Relaxed structures: Al8NAs4Sb3

Hydrostatic pressure was applied to Al8NAs4Sb3. The atoms and the lattice relaxed at each pressure.

Al8NAs4Sb3 (P3m1), at 0.5 GPa, relaxed in PBEsol (VASP):
{"group": "P3m1", "cell": {"a": 4.024, "c": 26.589}, "sites": [["Al", "1a", 0, 0, 0.1089], ["Al", "1a", 0, 0, 0.3736], ["Al", "1a", 0, 0, 0.62], ["Al", "1a", 0, 0, 0.9051], ["Al", "1c", "2/3", "1/3", 0.2509], ["Al", "1c", "2/3", "1/3", 0.4969], ["Al", "1c", "2/3", "1/3", 0.7613], ["Al", "1c", "2/3", "1/3", 0.9876], ["As", "1a", 0, 0, 0.4664], ["As", "1c", "2/3", "1/3", 0.0801], ["As", "1c", "2/3", "1/3", 0.3433], ["As", "1c", "2/3", "1/3", 0.5897], ["N", "1a", 0, 0, 0.9748], ["Sb", "1a", 0, 0, 0.2092], ["Sb", "1a", 0, 0, 0.7199], ["Sb", "1c", "2/3", "1/3", 0.8603]]}

Al8NAs4Sb3 (P3m1), at 1 GPa, relaxed in PBEsol (VASP):
{"group": "P3m1", "cell": {"a": 4.014, "c": 26.537}, "sites": [["Al", "1a", 0, 0, 0.1088], ["Al", "1a", 0, 0, 0.3736], ["Al", "1a", 0, 0, 0.62], ["Al", "1a", 0, 0, 0.9051], ["Al", "1c", "2/3", "1/3", 0.2509], ["Al", "1c", "2/3", "1/3", 0.4969], ["Al", "1c", "2/3", "1/3", 0.7613], ["Al", "1c", "2/3", "1/3", 0.9876], ["As", "1a", 0, 0, 0.4664], ["As", "1c", "2/3", "1/3", 0.08], ["As", "1c", "2/3", "1/3", 0.3433], ["As", "1c", "2/3", "1/3", 0.5897], ["N", "1a", 0, 0, 0.9749], ["Sb", "1a", 0, 0, 0.2092], ["Sb", "1a", 0, 0, 0.7198], ["Sb", "1c", "2/3", "1/3", 0.8603]]}

Al8NAs4Sb3 (P3m1), at 1.5 GPa, relaxed in PBEsol (VASP):
{"group": "P3m1", "cell": {"a": 4.004, "c": 26.486}, "sites": [["Al", "1a", 0, 0, 0.1088], ["Al", "1a", 0, 0, 0.3737], ["Al", "1a", 0, 0, 0.62], ["Al", "1a", 0, 0, 0.9052], ["Al", "1c", "2/3", "1/3", 0.251], ["Al", "1c", "2/3", "1/3", 0.4969], ["Al", "1c", "2/3", "1/3", 0.7614], ["Al", "1c", "2/3", "1/3", 0.9875], ["As", "1a", 0, 0, 0.4664], ["As", "1c", "2/3", "1/3", 0.08], ["As", "1c", "2/3", "1/3", 0.3433], ["As", "1c", "2/3", "1/3", 0.5897], ["N", "1a", 0, 0, 0.9751], ["Sb", "1a", 0, 0, 0.2091], ["Sb", "1a", 0, 0, 0.7197], ["Sb", "1c", "2/3", "1/3", 0.8603]]}
